Monoclinic KC2N2Br from first principles

This crystal was modelled from KC2N2I (C2/m) by replacing I by Br.

Structure relaxed by PBEsol in our DFT code. Relaxed separately: the machine-learned potential PET-MAD-S 1.6 and r2SCAN (VASP).

Computing times, on virtual CPUs of a shared AMD EPYC server
Method | k-points | One run
PBEsol (our DFT code) | 7×7×3 | 16 s on 1 CPU
r2SCAN (VASP) | 7×7×3 | not given
TASK (VASP) | 7×7×3 | not given
M08-HX (VASP) | 4×4×2 | not given
RPA@r2SCAN (VASP) | n/a | not given
PET-MAD-S 1.6 | n/a | under 1 s on 1 CPU
One run is the wall time to compute the 6-atom cell from scratch, at fixed geometry with those k-points, plus any analysis of its bands, orbitals and charges, which differs between methods. The RPA's time for a cell covers about twenty starts of its program, on the primitive cell and several k-meshes, which count as one run.

The formation energy's elemental references include the Br2 molecule and diamond-cubic C.

Property | PBEsol | PET-MAD-S 1.6 | r2SCAN
Band gap (eV) | 5.34 | n/a | 5.81
Formation energy (eV/atom) | 0.100 | −0.020 | −0.001
Volume per atom (Å³) | 24.40 | 24.46 | 23.35
Bulk modulus (GPa) | 10 | n/a | 13
Harmonic-mean hole mass (m_e) | 2.50 | n/a | 2.76

In PBEsol the gap is indirect; the valence edge is mainly Br p; the conduction edge is mainly C p and N p. M08-HX typically makes a semiconductor's gap 2.1 eV too wide. The hybrid M08-HX in the program VASP disagrees on the band gap, giving 8.43 eV. The hybrid HSE06 in our DFT code has no result, as its relaxation didn't settle in 14 steps. The hybrid HSE06 in the program VASP has no result, as its relaxation didn't settle in 14 steps. The cohesive energies that follow leave out zero-point motion and spin-orbit coupling. Auxiliary-field quantum Monte Carlo (AFQMC, in our DFT code with VASP) gives a cohesive energy of 4.43 ± 0.09 eV/atom at the PBEsol geometry, while PBEsol gives 4.85, r2SCAN gives 4.41, Hartree-Fock gives 2.58 and the RPA on Hartree-Fock's orbitals gives 4.01.

At 0 K, PBEsol finds it unstable, with imaginary vibration at the zone centre (down to 98i cm⁻¹). In PBEsol it is unstable against its elements. The RPA's numerical error is about 5 meV per atom in a crystal with a clear gap and 15 in one without, or at times three times that, so it doesn't resolve smaller differences. In RPA@r2SCAN (VASP), at the PBEsol geometry and so with some strain energy, this crystal's formation energy from the elements is 0.035 eV/atom.

The crystal is monoclinic (C2/m). Its primitive cell in JSON:
{"lattice_angstrom": [[3.6571, 2.2087, 0.1604], [3.6571, -2.2087, 0.1604], [-0.1442, 0.0, -9.0682]], "species": ["C", "C", "N", "N", "K", "Br"], "fractional": [[0.3993, 0.3993, 0.2789], [0.6007, 0.6007, 0.7211], [0.3475, 0.3475, 0.1542], [0.6525, 0.6525, 0.8458], [0.0, 0.0, 0.0], [0.5, 0.5, 0.5]]}